Trigonal AlTiO3 from first principles

This crystal was derived from LaYO3 (P3m1; itself made from La2O3 by substitution) by replacing La by Al, then replacing Y by Ti.

PBE+D3(BJ): plane-wave DFT (VASP), gave the structure
LDA: plane-wave DFT (GPAW), at the PBE+D3(BJ) geometry

Computing times, on virtual CPUs of a shared server
Method | k-points | One run
PBE+D3(BJ) (VASP) | 12×12×6 | 2.4 min on 1 CPU
MS2 (VASP) | 12×12×6 | 19 min on 1 CPU
One run is the wall time to compute the 5-atom cell from scratch, at fixed geometry with those k-points, plus any analysis of its bands, orbitals and charges, which differs between methods.

The density of states is a broadened average over interpolated bands, and can be 20% or more from the value at the Fermi level itself. The orbitals' densities at the program's own Fermi level add up to more than the PBE+D3(BJ) density of states. Two such values in three are over 10% too low, and some by half. PBE+D3(BJ) often misses the gap of magnetic compounds like this one. Bulk AlTiO3 was computed with parallel spins. At its relaxed geometry under PBE+D3(BJ), the lower of two antiparallel starts ends within 15 meV per magnetic atom, so the true order is left open.

Property | PBE+D3(BJ) | LDA
Formation energy (eV/atom) | −2.830 | n/a
Spin moment per atom (μB) | 0.20 | 0.20
Volume per atom (Å³) | 10.70 | n/a
Density of states at E_F (states/eV per atom) | 0.22 | 0.28
Highest phonon at Γ (cm⁻¹) | 766 | n/a

It has no band gap in PBE+D3(BJ), and the states at the Fermi level are mainly Ti d.

At 0 K, PBE+D3(BJ) finds no imaginary vibration at the zone centre.

data_AlTiO3
_symmetry_space_group_name_H-M 'P3m1'
_symmetry_Int_Tables_number 156
_cell_length_a 3.023
_cell_length_b 3.023
_cell_length_c 6.757
_cell_angle_alpha 90
_cell_angle_beta 90
_cell_angle_gamma 120
loop_
_atom_site_label
_atom_site_fract_x
_atom_site_fract_y
_atom_site_fract_z
O1 0.3333 0.6667 0.3856
O2 0 0 0.7087
O3 0.6667 0.3333 0.0605
Ti1 0 0 0.1998
Al1 0.3333 0.6667 0.6455